Relaxed structures: Tl2CrFeF6

In Tl2CrFeF6, one Tl atom in 6 was replaced by Zn or Pb. All runs used one cell of 30 atoms, in which the atoms and the lattice relaxed.

Tl2CrFeF6 (I4/mmm), spin-polarized, relaxed in r2SCAN (VASP):
{"group": "I4/mmm", "cell": {"a": 5.839, "c": 8.827}, "sites": [["Cr", "2b", 0, 0, 0.5], ["F", "4e", 0, 0, 0.2213], ["F", "8h", 0.2406, 0.2406, 0.5], ["Fe", "2a", 0, 0, 0], ["Tl", "4d", 0, 0.5, 0.25]]}

Zn substituting for Tl in Tl2CrFeF6 (I4/mmm), 1 in 6, spin-polarized, relaxed in r2SCAN (VASP):
{"group": "I-4m2", "cell": {"a": 5.87, "c": 25.251}, "sites": [["Cr", "2b", 0, 0, 0.5], ["Cr", "4e", 0, 0, 0.1675], ["F", "4e", 0, 0, 0.0786], ["F", "4e", 0, 0, 0.2528], ["F", "4e", 0, 0, 0.4078], ["F", "8g", 0.2411, 0.2411, 0.5], ["F", "16j", 0.2312, 0.2452, 0.8361], ["Fe", "2a", 0, 0, 0], ["Fe", "4e", 0, 0, 0.3299], ["Tl", "2d", 0, 0.5, 0.75], ["Tl", "4f", 0, 0.5, 0.0865], ["Tl", "4f", 0, 0.5, 0.5837], ["Zn", "2c", 0, 0.5, 0.25]]}

Zn substituting for Tl in Tl2CrFeF6 (I4/mmm), 1 in 6, spin-polarized, relaxed in PBEsol (Quantum ESPRESSO):
{"group": "I-4m2", "cell": {"a": 5.834, "c": 25.162}, "sites": [["Cr", "2c", 0, 0.5, 0.25], ["Cr", "4f", 0, 0.5, 0.5824], ["F", "4f", 0, 0.5, 0.0037], ["F", "4f", 0, 0.5, 0.1578], ["F", "4f", 0, 0.5, 0.6723], ["F", "8h", 0.2399, 0.2601, 0.25], ["F", "16j", 0.2312, 0.2549, 0.5861], ["Fe", "2d", 0, 0.5, 0.75], ["Fe", "4f", 0, 0.5, 0.0802], ["Tl", "2b", 0, 0, 0.5], ["Tl", "4e", 0, 0, 0.1631], ["Tl", "4e", 0, 0, 0.3337], ["Zn", "2a", 0, 0, 0]]}
